Relaxed structures: Ca2RuNiGe2

In Ca2RuNiGe2, every Ru atom was replaced by Cu, Rh or Pt. Each began in the structure of Ca2RuNiGe2, and the atoms and the lattice relaxed within its symmetry.

Ca2RuNiGe2 (P-4m2), relaxed in AM05 (VASP):
{"group": "P-4m2", "cell": {"a": 4.058, "c": 7.017}, "sites": [["Ca", "2g", 0, 0.5, 0.3256], ["Ge", "2g", 0, 0.5, 0.8068], ["Ni", "1a", 0, 0, 0], ["Ru", "1b", 0.5, 0.5, 0]]}

Ca2RuNiGe2 (P-4m2), relaxed in MS-B86bl (VASP):
{"group": "P-4m2", "cell": {"a": 4.075, "c": 7.324}, "sites": [["Ca", "2g", 0, 0.5, 0.3233], ["Ge", "2g", 0, 0.5, 0.8154], ["Ni", "1a", 0, 0, 0], ["Ru", "1b", 0.5, 0.5, 0]]}

Ca2RuNiGe2 (P-4m2), relaxed in HSE06 (our DFT code):
{"group": "P-4m2", "cell": {"a": 4.113, "c": 6.961}, "sites": [["Ca", "2g", 0, 0.5, 0.324], ["Ge", "2g", 0, 0.5, 0.8092], ["Ni", "1a", 0, 0, 0], ["Ru", "1b", 0.5, 0.5, 0]]}

Ca2RuNiGe2 (P-4m2), relaxed in HISS (our DFT code):
{"group": "P-4m2", "cell": {"a": 4.112, "c": 6.925}, "sites": [["Ca", "2g", 0, 0.5, 0.3223], ["Ge", "2g", 0, 0.5, 0.8113], ["Ni", "1a", 0, 0, 0], ["Ru", "1b", 0.5, 0.5, 0]]}

Ca2CuNiGe2 (P-4m2), relaxed in PBEsol (our DFT code):
{"group": "P-4m2", "cell": {"a": 4.165, "c": 6.572}, "sites": [["Ca", "2g", 0, 0.5, 0.3223], ["Cu", "1b", 0.5, 0.5, 0], ["Ge", "2g", 0, 0.5, 0.808], ["Ni", "1a", 0, 0, 0]]}

Ca2CuNiGe2 (P-4m2), relaxed in AM05 (VASP):
{"group": "P-4m2", "cell": {"a": 4.17, "c": 6.584}, "sites": [["Ca", "2g", 0, 0.5, 0.3222], ["Cu", "1b", 0.5, 0.5, 0], ["Ge", "2g", 0, 0.5, 0.8092], ["Ni", "1a", 0, 0, 0]]}

Ca2CuNiGe2 (P-4m2), relaxed in r2SCAN+rVV10 (our DFT code):
{"group": "P-4m2", "cell": {"a": 4.187, "c": 6.568}, "sites": [["Ca", "2g", 0, 0.5, 0.3217], ["Cu", "1b", 0.5, 0.5, 0], ["Ge", "2g", 0, 0.5, 0.8081], ["Ni", "1a", 0, 0, 0]]}

Ca2CuNiGe2 (P-4m2), relaxed in MS-B86bl (VASP):
{"group": "P-4m2", "cell": {"a": 4.238, "c": 6.65}, "sites": [["Ca", "2g", 0, 0.5, 0.3223], ["Cu", "1b", 0.5, 0.5, 0], ["Ge", "2g", 0, 0.5, 0.8152], ["Ni", "1a", 0, 0, 0]]}

Ca2CuNiGe2 (P-4m2), relaxed in HSE06 (our DFT code):
{"group": "P-4m2", "cell": {"a": 4.237, "c": 6.609}, "sites": [["Ca", "2g", 0, 0.5, 0.3219], ["Cu", "1b", 0.5, 0.5, 0], ["Ge", "2g", 0, 0.5, 0.813], ["Ni", "1a", 0, 0, 0]]}

Ca2CuNiGe2 (P-4m2), relaxed in HISS (our DFT code):
{"group": "P-4m2", "cell": {"a": 4.236, "c": 6.578}, "sites": [["Ca", "2g", 0, 0.5, 0.321], ["Cu", "1b", 0.5, 0.5, 0], ["Ge", "2g", 0, 0.5, 0.8149], ["Ni", "1a", 0, 0, 0]]}

Ca2RhNiGe2 (P-4m2), relaxed in PBEsol (our DFT code):
{"group": "P-4m2", "cell": {"a": 4.105, "c": 6.837}, "sites": [["Ca", "2g", 0, 0.5, 0.3253], ["Ge", "2g", 0, 0.5, 0.803], ["Ni", "1a", 0, 0, 0], ["Rh", "1b", 0.5, 0.5, 0]]}

Ca2RhNiGe2 (P-4m2), relaxed in AM05 (VASP):
{"group": "P-4m2", "cell": {"a": 4.111, "c": 6.846}, "sites": [["Ca", "2g", 0, 0.5, 0.3251], ["Ge", "2g", 0, 0.5, 0.8046], ["Ni", "1a", 0, 0, 0], ["Rh", "1b", 0.5, 0.5, 0]]}

Ca2RhNiGe2 (P-4m2), relaxed in MS-B86bl (VASP) (doubtful: it relaxed to a cell whose proportions differ from the given one's by over 8%):
{"group": "P-4m2", "cell": {"a": 4.052, "c": 7.388}, "sites": [["Ca", "2g", 0, 0.5, 0.3243], ["Ge", "2g", 0, 0.5, 0.8108], ["Ni", "1a", 0, 0, 0], ["Rh", "1b", 0.5, 0.5, 0]]}

Ca2RhNiGe2 (P-4m2), relaxed in HSE06 (our DFT code):
{"group": "P-4m2", "cell": {"a": 4.182, "c": 6.793}, "sites": [["Ca", "2g", 0, 0.5, 0.3236], ["Ge", "2g", 0, 0.5, 0.8098], ["Ni", "1a", 0, 0, 0], ["Rh", "1b", 0.5, 0.5, 0]]}

Ca2RhNiGe2 (P-4m2), relaxed in HISS (our DFT code):
{"group": "P-4m2", "cell": {"a": 4.225, "c": 6.668}, "sites": [["Ca", "2g", 0, 0.5, 0.3221], ["Ge", "2g", 0, 0.5, 0.8155], ["Ni", "1a", 0, 0, 0], ["Rh", "1b", 0.5, 0.5, 0]]}

Ca2PtNiGe2 (P-4m2), relaxed in PBEsol (our DFT code):
{"group": "P-4m2", "cell": {"a": 4.192, "c": 6.715}, "sites": [["Ca", "2g", 0, 0.5, 0.3242], ["Ge", "2g", 0, 0.5, 0.7987], ["Ni", "1a", 0, 0, 0], ["Pt", "1b", 0.5, 0.5, 0]]}

Ca2PtNiGe2 (P-4m2), relaxed in AM05 (VASP):
{"group": "P-4m2", "cell": {"a": 4.192, "c": 6.732}, "sites": [["Ca", "2g", 0, 0.5, 0.3243], ["Ge", "2g", 0, 0.5, 0.8003], ["Ni", "1a", 0, 0, 0], ["Pt", "1b", 0.5, 0.5, 0]]}

Ca2PtNiGe2 (P-4m2), relaxed in r2SCAN+rVV10 (our DFT code):
{"group": "P-4m2", "cell": {"a": 4.223, "c": 6.685}, "sites": [["Ca", "2g", 0, 0.5, 0.3232], ["Ge", "2g", 0, 0.5, 0.8001], ["Ni", "1a", 0, 0, 0], ["Pt", "1b", 0.5, 0.5, 0]]}

Ca2PtNiGe2 (P-4m2), relaxed in MS-B86bl (VASP):
{"group": "P-4m2", "cell": {"a": 4.27, "c": 6.779}, "sites": [["Ca", "2g", 0, 0.5, 0.3227], ["Ge", "2g", 0, 0.5, 0.8084], ["Ni", "1a", 0, 0, 0], ["Pt", "1b", 0.5, 0.5, 0]]}

Ca2PtNiGe2 (P-4m2), relaxed in HSE06 (our DFT code):
{"group": "P-4m2", "cell": {"a": 4.274, "c": 6.699}, "sites": [["Ca", "2g", 0, 0.5, 0.3229], ["Ge", "2g", 0, 0.5, 0.8068], ["Ni", "1a", 0, 0, 0], ["Pt", "1b", 0.5, 0.5, 0]]}

Ca2PtNiGe2 (P-4m2), relaxed in HISS (our DFT code):
{"group": "P-4m2", "cell": {"a": 4.276, "c": 6.667}, "sites": [["Ca", "2g", 0, 0.5, 0.3224], ["Ge", "2g", 0, 0.5, 0.8094], ["Ni", "1a", 0, 0, 0], ["Pt", "1b", 0.5, 0.5, 0]]}
